Relaxed structures: Sc3In2GaN6

In Sc3In2GaN6, one N atom in 18 (next to 3 Ga and 3 In) was replaced by C, O or P. All runs used one cell of 36 atoms, in which the atoms and the lattice relaxed.

Sc3In2GaN6 (P-3m1), relaxed in HSE06:
{"group": "P-3m1", "cell": {"a": 3.185, "c": 15.532}, "sites": [["Ga", "1b", 0, 0, 0.5], ["In", "2d", "1/3", "2/3", 0.3358], ["N", "2c", 0, 0, 0.2476], ["N", "2d", "1/3", "2/3", 0.0833], ["N", "2d", "1/3", "2/3", 0.575], ["Sc", "1a", 0, 0, 0], ["Sc", "2d", "1/3", "2/3", 0.833]]}

Sc3In2GaN6 (P-3m1), relaxed in PBEsol0:
{"group": "P-3m1", "cell": {"a": 3.162, "c": 15.414}, "sites": [["Ga", "1b", 0, 0, 0.5], ["In", "2d", "1/3", "2/3", 0.6641], ["N", "2c", 0, 0, 0.2478], ["N", "2d", "1/3", "2/3", 0.4251], ["N", "2d", "1/3", "2/3", 0.9166], ["Sc", "1a", 0, 0, 0], ["Sc", "2d", "1/3", "2/3", 0.1671]]}

C substituting for N (next to 3 Ga and 3 In) in Sc3In2GaN6 (P-3m1), 1 in 18, spin-polarized, relaxed in r2SCAN:
{"group": "P31m", "cell": {"a": 5.54, "c": 15.641}, "sites": [["C", "1a", 0, 0, 0.5737], ["Ga", "3c", 0, 0.6655, 0.4992], ["In", "1a", 0, 0, 0.3353], ["In", "2b", "1/3", "2/3", 0.3342], ["In", "3c", 0, 0.3326, 0.6657], ["N", "1a", 0, 0, 0.0833], ["N", "2b", "1/3", "2/3", 0.0833], ["N", "2b", "1/3", "2/3", 0.575], ["N", "3c", 0, 0.3327, 0.9176], ["N", "3c", 0, 0.338, 0.423], ["N", "3c", 0, 0.6644, 0.7544], ["N", "3c", 0, 0.6676, 0.2466], ["Sc", "1a", 0, 0, 0.8346], ["Sc", "2b", "1/3", "2/3", 0.8342], ["Sc", "3c", 0, 0.3331, 0.1664], ["Sc", "3c", 0, 0.6667, 0.0004]]}

C substituting for N (next to 3 Ga and 3 In) in Sc3In2GaN6 (P-3m1), 1 in 18, spin-polarized, relaxed in PBEsol:
{"group": "P31m", "cell": {"a": 5.517, "c": 15.568}, "sites": [["C", "1a", 0, 0, 0.574], ["Ga", "3c", 0, 0.6661, 0.4995], ["In", "1a", 0, 0, 0.3346], ["In", "2b", "1/3", "2/3", 0.3335], ["In", "3c", 0, 0.3323, 0.6662], ["N", "1a", 0, 0, 0.083], ["N", "2b", "1/3", "2/3", 0.083], ["N", "2b", "1/3", "2/3", 0.5752], ["N", "3c", 0, 0.3327, 0.9179], ["N", "3c", 0, 0.3378, 0.4229], ["N", "3c", 0, 0.6645, 0.7556], ["N", "3c", 0, 0.6676, 0.2453], ["Sc", "1a", 0, 0, 0.8351], ["Sc", "2b", "1/3", "2/3", 0.8346], ["Sc", "3c", 0, 0.3332, 0.1658], ["Sc", "3c", 0, 0.6667, 0.0003]]}

C substituting for N (next to 3 Ga and 3 In) in Sc3In2GaN6 (P-3m1), 1 in 18, spin-polarized, relaxed in r2SCAN+D3(BJ):
{"group": "P31m", "cell": {"a": 5.518, "c": 15.579}, "sites": [["C", "1a", 0, 0, 0.5736], ["Ga", "3c", 0, 0.6655, 0.4993], ["In", "1a", 0, 0, 0.3354], ["In", "2b", "1/3", "2/3", 0.3343], ["In", "3c", 0, 0.3326, 0.6656], ["N", "1a", 0, 0, 0.0833], ["N", "2b", "1/3", "2/3", 0.0833], ["N", "2b", "1/3", "2/3", 0.575], ["N", "3c", 0, 0.3327, 0.9176], ["N", "3c", 0, 0.338, 0.423], ["N", "3c", 0, 0.6645, 0.7544], ["N", "3c", 0, 0.6677, 0.2466], ["Sc", "1a", 0, 0, 0.8346], ["Sc", "2b", "1/3", "2/3", 0.8342], ["Sc", "3c", 0, 0.3332, 0.1664], ["Sc", "3c", 0, 0.6667, 0.0004]]}

O substituting for N (next to 3 Ga and 3 In) in Sc3In2GaN6 (P-3m1), 1 in 18, relaxed in r2SCAN:
{"group": "P31m", "cell": {"a": 5.53, "c": 15.613}, "sites": [["Ga", "3c", 0, 0.6497, 0.4964], ["In", "1a", 0, 0, 0.3342], ["In", "2b", "1/3", "2/3", 0.3319], ["In", "3c", 0, 0.3372, 0.6672], ["N", "1a", 0, 0, 0.084], ["N", "2b", "1/3", "2/3", 0.0841], ["N", "2b", "1/3", "2/3", 0.5742], ["N", "3c", 0, 0.3275, 0.4281], ["N", "3c", 0, 0.3337, 0.9157], ["N", "3c", 0, 0.6667, 0.2495], ["N", "3c", 0, 0.6685, 0.7503], ["O", "1a", 0, 0, 0.5808], ["Sc", "1a", 0, 0, 0.8353], ["Sc", "2b", "1/3", "2/3", 0.8358], ["Sc", "3c", 0, 0.3331, 0.1641], ["Sc", "3c", 0, 0.6667, 0.9999]]}

O substituting for N (next to 3 Ga and 3 In) in Sc3In2GaN6 (P-3m1), 1 in 18, relaxed in PBEsol:
{"group": "P31m", "cell": {"a": 5.508, "c": 15.547}, "sites": [["Ga", "3c", 0, 0.6518, 0.4966], ["In", "1a", 0, 0, 0.3332], ["In", "2b", "1/3", "2/3", 0.3314], ["In", "3c", 0, 0.3375, 0.6681], ["N", "1a", 0, 0, 0.0836], ["N", "2b", "1/3", "2/3", 0.0837], ["N", "2b", "1/3", "2/3", 0.5746], ["N", "3c", 0, 0.3275, 0.4277], ["N", "3c", 0, 0.3337, 0.9161], ["N", "3c", 0, 0.6666, 0.2479], ["N", "3c", 0, 0.6687, 0.7518], ["O", "1a", 0, 0, 0.5798], ["Sc", "1a", 0, 0, 0.836], ["Sc", "2b", "1/3", "2/3", 0.8364], ["Sc", "3c", 0, 0.3331, 0.1637], ["Sc", "3c", 0, 0.6667, 0]]}

O substituting for N (next to 3 Ga and 3 In) in Sc3In2GaN6 (P-3m1), 1 in 18, relaxed in r2SCAN+D3(BJ):
{"group": "P31m", "cell": {"a": 5.509, "c": 15.554}, "sites": [["Ga", "3c", 0, 0.6508, 0.4965], ["In", "1a", 0, 0, 0.3342], ["In", "2b", "1/3", "2/3", 0.3321], ["In", "3c", 0, 0.3373, 0.6672], ["N", "1a", 0, 0, 0.084], ["N", "2b", "1/3", "2/3", 0.0841], ["N", "2b", "1/3", "2/3", 0.5743], ["N", "3c", 0, 0.3276, 0.428], ["N", "3c", 0, 0.3337, 0.9157], ["N", "3c", 0, 0.6667, 0.2494], ["N", "3c", 0, 0.6687, 0.7503], ["O", "1a", 0, 0, 0.5798], ["Sc", "1a", 0, 0, 0.8354], ["Sc", "2b", "1/3", "2/3", 0.8359], ["Sc", "3c", 0, 0.3331, 0.1642], ["Sc", "3c", 0, 0.6667, 0]]}

P substituting for N (next to 3 Ga and 3 In) in Sc3In2GaN6 (P-3m1), 1 in 18, relaxed in r2SCAN:
36
Lattice="4.883 2.8653 0.0396 -4.8431 2.7962 -0.0792 0.1925 -0.1111 15.8079" pbc="T T T"
Sc -1.624 2.83 0.027
Sc 1.614 2.856 0.056
Sc 4.855 2.877 0.096
N -1.655 0.958 1.25
N 1.582 0.978 1.292
N -0.019 3.792 1.25
Sc -3.28 1.899 2.586
Sc -0.009 1.897 2.626
Sc 3.197 1.933 2.665
N -1.698 2.872 3.794
N 1.585 2.871 3.802
N 4.827 2.895 3.841
In -1.67 0.984 5.136
In -0.048 3.792 5.136
In 1.587 0.976 5.46
N -0.172 1.991 6.373
N 3.147 2.157 6.593
N 1.384 4.695 6.554
Ga 1.969 3.153 7.832
Ga -0.068 5.218 7.792
Ga -0.938 2.433 8.033
P -2.852 3.538 8.909
N -1.248 0.732 9.009
N 0.381 3.552 9.009
In -1.35 4.61 10.622
In 0.215 1.768 10.653
In 1.854 4.567 10.661
N 0.212 5.538 11.924
N -1.374 2.685 11.963
N 1.831 2.751 11.964
Sc -3.019 3.635 13.221
Sc -1.427 0.831 13.263
Sc 0.206 3.658 13.263
N -3.058 1.769 14.457
N 0.194 1.78 14.499
N 3.421 1.805 14.536

P substituting for N (next to 3 Ga and 3 In) in Sc3In2GaN6 (P-3m1), 1 in 18, relaxed in PBEsol:
36
Lattice="4.8595 2.8457 0.0322 -4.8247 2.7856 -0.0643 0.1564 -0.0903 15.7186" pbc="T T T"
Sc -1.619 2.815 0.03
Sc 1.606 2.837 0.053
Sc 4.834 2.857 0.085
N -1.646 0.951 1.249
N -0.018 3.771 1.249
N 1.579 0.969 1.28
Sc -3.262 1.888 2.569
Sc -0.008 1.886 2.604
Sc 3.188 1.916 2.634
N -0.045 0.029 3.768
N 1.582 2.846 3.768
N -1.687 2.855 3.761
In -1.661 0.975 5.099
In -0.046 3.772 5.099
In 1.583 0.967 5.406
N -0.169 1.979 6.342
N 1.375 4.678 6.522
N 3.124 2.138 6.555
Ga 1.925 3.132 7.791
Ga -0.086 5.219 7.759
Ga -0.98 2.446 7.98
P -2.885 3.547 8.852
N -1.277 0.747 8.974
N 0.344 3.553 8.974
In 0.169 1.783 10.604
In -1.388 4.608 10.579
In 1.803 4.565 10.611
N -1.412 2.696 11.922
N 1.784 2.753 11.918
N 0.172 5.531 11.886
Sc -1.459 0.847 13.2
Sc -3.048 3.641 13.161
Sc 0.165 3.661 13.2
N -3.081 1.781 14.393
N 0.156 1.79 14.428
N 3.371 1.813 14.458

P substituting for N (next to 3 Ga and 3 In) in Sc3In2GaN6 (P-3m1), 1 in 18, relaxed in r2SCAN+D3(BJ):
36
Lattice="4.8588 2.848 0.035 -4.8218 2.7838 -0.07 0.1702 -0.0982 15.7226" pbc="T T T"
Sc -1.616 2.814 0.026
Sc 1.608 2.837 0.052
Sc 4.835 2.859 0.087
N -1.644 0.95 1.252
N 1.58 0.969 1.285
N -0.015 3.771 1.252
Sc -3.263 1.886 2.577
Sc -0.008 1.886 2.613
Sc 3.187 1.921 2.647
N -0.046 0.031 3.791
N 1.579 2.847 3.791
N -1.685 2.854 3.784
In -1.663 0.983 5.123
In -0.053 3.771 5.123
In 1.58 0.969 5.408
N -0.156 1.971 6.376
N 1.391 4.662 6.521
N 3.146 2.135 6.556
Ga 1.918 3.107 7.788
Ga -0.065 5.239 7.753
Ga -0.987 2.451 7.994
P -2.893 3.552 8.842
N -1.291 0.751 8.985
N 0.333 3.564 8.985
In 0.19 1.771 10.599
In 1.827 4.548 10.585
In -1.359 4.597 10.55
N -1.395 2.687 11.89
N 1.806 2.742 11.9
N 0.195 5.519 11.865
Sc -3.028 3.63 13.145
Sc -1.442 0.835 13.188
Sc 0.186 3.653 13.188
N -3.062 1.77 14.385
N 0.173 1.782 14.422
N 3.388 1.805 14.455

P substituting for N (next to 3 Ga and 3 In) in Sc3In2GaN6 (P-3m1), 1 in 18, relaxed in HSE06:
36
Lattice="4.8716 2.8591 0.0402 -4.8313 2.7894 -0.0804 0.1952 -0.1127 15.7762" pbc="T T T"
Sc -1.622 2.824 0.028
Sc 1.608 2.851 0.057
Sc 4.842 2.872 0.097
N -1.652 0.957 1.246
N -0.02 3.783 1.246
N 1.577 0.977 1.289
Sc -3.274 1.897 2.582
Sc -0.01 1.893 2.622
Sc 3.186 1.928 2.662
N -1.695 2.866 3.788
N 1.582 2.869 3.791
N 4.812 2.886 3.832
In -1.658 0.975 5.119
In -0.039 3.78 5.119
In 1.59 0.969 5.465
N -0.17 1.986 6.345
N 1.377 4.691 6.543
N 3.132 2.153 6.583
Ga 1.973 3.172 7.814
Ga -0.085 5.185 7.773
Ga -0.914 2.415 8.013
P -2.828 3.52 8.896
N -1.229 0.723 8.991
N 0.394 3.534 8.991
In 0.215 1.763 10.631
In -1.353 4.599 10.605
In 1.847 4.562 10.645
N -1.367 2.677 11.941
N 1.826 2.747 11.938
N 0.209 5.525 11.898
Sc -1.422 0.829 13.236
Sc -3.01 3.626 13.195
Sc 0.205 3.648 13.236
N -3.049 1.764 14.426
N 0.197 1.774 14.469
N 3.413 1.8 14.506

P substituting for N (next to 3 Ga and 3 In) in Sc3In2GaN6 (P-3m1), 1 in 18, relaxed in PBEsol0:
36
Lattice="4.8321 2.8334 0.0361 -4.7944 2.768 -0.0723 0.1756 -0.1014 15.6338" pbc="T T T"
Sc -1.608 2.8 0.025
Sc 1.598 2.823 0.052
Sc 4.807 2.845 0.088
N -1.636 0.946 1.244
N -0.017 3.751 1.244
N 1.569 0.965 1.279
Sc -3.245 1.878 2.564
Sc -0.009 1.876 2.601
Sc 3.166 1.911 2.636
N -0.05 0.028 3.77
N -1.678 2.84 3.767
N 1.571 2.836 3.77
In -1.646 0.97 5.085
In -0.043 3.747 5.085
In 1.578 0.96 5.396
N -0.158 1.963 6.322
N 3.115 2.128 6.525
N 1.373 4.647 6.488
Ga 1.921 3.124 7.742
Ga -0.087 5.183 7.705
Ga -0.954 2.422 7.947
P -2.854 3.519 8.8
N -1.263 0.738 8.932
N 0.35 3.532 8.932
In 0.196 1.758 10.535
In 1.82 4.525 10.531
In -1.35 4.57 10.495
N -1.377 2.667 11.823
N 1.8 2.727 11.828
N 0.197 5.486 11.791
Sc -1.428 0.828 13.109
Sc -3.005 3.607 13.066
Sc 0.189 3.63 13.109
N -3.04 1.757 14.3
N 0.179 1.768 14.339
N 3.373 1.793 14.373
